Relaxed structures: HfTiCu

In HfTiCu, every Hf atom was replaced by Sc, V or Zr. Each began in the structure of HfTiCu, and the atoms and the lattice relaxed within its symmetry.

HfTiCu (Cmmm), relaxed in PBEsol (our DFT code):
{"group": "Cmmm", "cell": {"a": 4.281, "b": 10.871, "c": 4.26}, "sites": [["Cu", "2a", 0, 0, 0], ["Cu", "2c", 0, 0.5, 0.5], ["Hf", "4i", 0, 0.3436, 0], ["Ti", "4j", 0, 0.1603, 0.5]]}

HfTiCu (Cmmm), relaxed in r2SCAN (our DFT code):
{"group": "Cmmm", "cell": {"a": 4.309, "b": 10.984, "c": 4.292}, "sites": [["Cu", "2a", 0, 0, 0], ["Cu", "2c", 0, 0.5, 0.5], ["Hf", "4i", 0, 0.3438, 0], ["Ti", "4j", 0, 0.1607, 0.5]]}

HfTiCu (Cmmm), relaxed in HSE06 (our DFT code):
{"group": "Cmmm", "cell": {"a": 4.323, "b": 11.106, "c": 4.303}, "sites": [["Cu", "2a", 0, 0, 0], ["Cu", "2c", 0, 0.5, 0.5], ["Hf", "4i", 0, 0.3424, 0], ["Ti", "4j", 0, 0.1639, 0.5]]}

HfTiCu (Cmmm), relaxed in optB88-vdW (SIESTA):
{"group": "Cmmm", "cell": {"a": 4.327, "b": 10.951, "c": 4.304}, "sites": [["Cu", "2a", 0, 0, 0], ["Cu", "2c", 0, 0.5, 0.5], ["Hf", "4i", 0, 0.3432, 0], ["Ti", "4j", 0, 0.1614, 0.5]]}

ScTiCu (Cmmm), spin-polarized, relaxed in r2SCAN (our DFT code) (doubtful):
{"group": "Cmmm", "cell": {"a": 4.337, "b": 10.899, "c": 4.383}, "sites": [["Cu", "2a", 0, 0, 0], ["Cu", "2c", 0, 0.5, 0.5], ["Sc", "4i", 0, 0.3496, 0], ["Ti", "4j", 0, 0.1572, 0.5]]}

ScTiCu (Cmmm), spin-polarized, relaxed in HSE06 (our DFT code) (doubtful):
{"group": "Cmmm", "cell": {"a": 4.333, "b": 11.03, "c": 4.41}, "sites": [["Cu", "2a", 0, 0, 0], ["Cu", "2c", 0, 0.5, 0.5], ["Sc", "4i", 0, 0.3492, 0], ["Ti", "4j", 0, 0.163, 0.5]]}

TiVCu (Cmmm), relaxed in r2SCAN (our DFT code):
{"group": "Cmmm", "cell": {"a": 3.55, "b": 11.939, "c": 3.913}, "sites": [["Cu", "2a", 0, 0, 0], ["Cu", "2c", 0, 0.5, 0.5], ["Ti", "4j", 0, 0.1604, 0.5], ["V", "4i", 0, 0.3302, 0]]}

TiVCu (Cmmm), relaxed in HSE06 (our DFT code):
{"group": "Cmmm", "cell": {"a": 3.439, "b": 12.175, "c": 4.003}, "sites": [["Cu", "2a", 0, 0, 0], ["Cu", "2c", 0, 0.5, 0.5], ["Ti", "4j", 0, 0.1629, 0.5], ["V", "4i", 0, 0.3244, 0]]}

ZrTiCu (Cmmm), relaxed in r2SCAN (our DFT code):
{"group": "Cmmm", "cell": {"a": 4.347, "b": 11.001, "c": 4.343}, "sites": [["Cu", "2a", 0, 0, 0], ["Cu", "2c", 0, 0.5, 0.5], ["Ti", "4j", 0, 0.1584, 0.5], ["Zr", "4i", 0, 0.3443, 0]]}

ZrTiCu (Cmmm), relaxed in HSE06 (our DFT code):
{"group": "Cmmm", "cell": {"a": 4.353, "b": 11.088, "c": 4.343}, "sites": [["Cu", "2a", 0, 0, 0], ["Cu", "2c", 0, 0.5, 0.5], ["Ti", "4j", 0, 0.1622, 0.5], ["Zr", "4i", 0, 0.3431, 0]]}

ZrTiCu (Cmmm), relaxed in optB88-vdW (SIESTA):
{"group": "Cmmm", "cell": {"a": 4.355, "b": 10.953, "c": 4.346}, "sites": [["Cu", "2a", 0, 0, 0], ["Cu", "2c", 0, 0.5, 0.5], ["Ti", "4j", 0, 0.1592, 0.5], ["Zr", "4i", 0, 0.344, 0]]}

TiVCu (Cmmm), held on the lattice of HfTiCu, spin-polarized, relaxed in PBEsol (our DFT code):
{"group": "Cmmm", "cell": {"a": 4.281, "b": 10.871, "c": 4.26}, "sites": [["Cu", "2a", 0, 0, 0], ["Cu", "2c", 0, 0.5, 0.5], ["Ti", "4j", 0, 0.1598, 0.5], ["V", "4i", 0, 0.3261, 0]]}

TiVCu (Cmmm), held on the lattice of HfTiCu, spin-polarized, relaxed in r2SCAN (our DFT code) (doubtful):
{"group": "Cmmm", "cell": {"a": 4.309, "b": 10.984, "c": 4.292}, "sites": [["Cu", "2a", 0, 0, 0], ["Cu", "2c", 0, 0.5, 0.5], ["Ti", "4j", 0, 0.1639, 0.5], ["V", "4i", 0, 0.3436, 0]]}
